In2PBr (Pmn21)

The starting structure is that of InS (Pnnm), with S replaced by equal parts of P and Br in one ordered arrangement.

How was it computed?
VASP relaxed the cell in PBEsol, with PBE PAW potentials (P, Br, In_d), a 450 eV cutoff, Gaussian smearing of 0.02 eV. That geometry also served for the hybrid HSE06@PBE (GPAW). A copy was also relaxed with the machine-learned potential PET-OMAD-S.

Computing times, on virtual CPUs of a shared server
Method | k-points | One run
PBEsol (VASP) | 6×5×2 | not given
r2SCAN (VASP) | 6×5×2 | not given
HSE06@PBE (GPAW) | 3×3×1 | 45 s on 2 CPUs
PET-OMAD-S | n/a | under 1 s on 1 CPU
One run is the wall time to compute the 8-atom cell from scratch, at fixed geometry with those k-points, plus any analysis of its bands, orbitals and charges, which differs between methods.

The formation energy's elemental references include the Br2 molecule and orthorhombic P. In PBEsol, the valence edge lies off the points of symmetry and was only roughly located, which at times puts the hole mass 10% or more off.

Where are the atoms?
data_In2PBr
_symmetry_space_group_name_H-M 'Pmn21'
_symmetry_Int_Tables_number 31
_cell_length_a 4.137
_cell_length_b 4.565
_cell_length_c 11.279
_cell_angle_alpha 90
_cell_angle_beta 90
_cell_angle_gamma 90
loop_
_atom_site_label
_atom_site_fract_x
_atom_site_fract_y
_atom_site_fract_z
P1 0 0.7305 0.6549
Br1 0 0.7091 0.3543
In1 0 0.9601 0.1134
In2 0 0.746 0.8774

What does the calculation predict?
Property | Method and value
Band gap (eV) | PBEsol gives 0.83, HSE06@PBE gives 1.43
Formation energy (eV/atom) | PBEsol gives −0.252, PET-OMAD-S gives −0.237
Volume per atom (Å³) | PBEsol gives 26.63, PET-OMAD-S gives 26.40
Bulk modulus (GPa) | PBEsol gives 28, PET-OMAD-S gives 28
Harmonic-mean electron mass (m_e) | PBEsol gives 0.355
Harmonic-mean hole mass (m_e) | PBEsol gives 0.39

In PBEsol the gap is indirect; the valence edge is mainly Br p and P p; the conduction edge is mainly In s and P p.

What is known of its stability?
At 0 K, PBEsol finds no imaginary vibration at the zone centre.